Relaxed structures: RhCuAl2

Films of RhCuAl2 with (110) faces were cut to different thicknesses. Each has the bulk's composition, and bare surfaces. The in-plane lattice was held at the bulk's, and all atoms relaxed.

The (110) surface of RhCuAl2 (P4/mmm), 4.2 Å film, relaxed in PBEsol (GPAW):
8
Lattice="5.959 0 0 0 4.2021 0 0 0 15.0954" pbc="T T F"
Al 1.46 0 6.514
Al 4.499 0 6.514
Rh 0 2.101 6.504
Cu 2.979 2.101 6.488
Rh 0 0 8.591
Cu 2.979 0 8.607
Al 1.46 2.101 8.581
Al 4.499 2.101 8.581

The (110) surface of RhCuAl2 (P4/mmm), 6.3 Å film, relaxed in PBEsol (GPAW):
12
Lattice="5.959 0 0 0 4.2021 0 0 0 17.1907" pbc="T T F"
Al 1.452 0 6.416
Al 4.507 0 6.416
Cu 2.979 2.101 6.525
Rh 0 2.101 6.575
Rh 0 0 8.595
Cu 2.979 0 8.595
Al 1.461 2.101 8.595
Al 4.497 2.101 8.595
Rh 0 2.101 10.616
Cu 2.979 2.101 10.666
Al 1.452 0 10.775
Al 4.507 0 10.775

The (110) surface of RhCuAl2 (P4/mmm), 8.4 Å film, relaxed in PBEsol (GPAW):
16
Lattice="5.959 0 0 0 4.2021 0 0 0 19.2861" pbc="T T F"
Al 1.485 0 6.417
Al 4.474 0 6.417
Cu 2.979 2.101 6.488
Rh 0 2.101 6.566
Al 1.477 2.101 8.546
Al 4.482 2.101 8.546
Rh 0 0 8.63
Cu 2.979 0 8.647
Cu 2.979 2.101 10.639
Al 1.477 0 10.74
Al 4.482 0 10.74
Rh 0 2.101 10.656
Rh 0 0 12.72
Cu 2.979 0 12.799
Al 1.485 2.101 12.87
Al 4.474 2.101 12.87
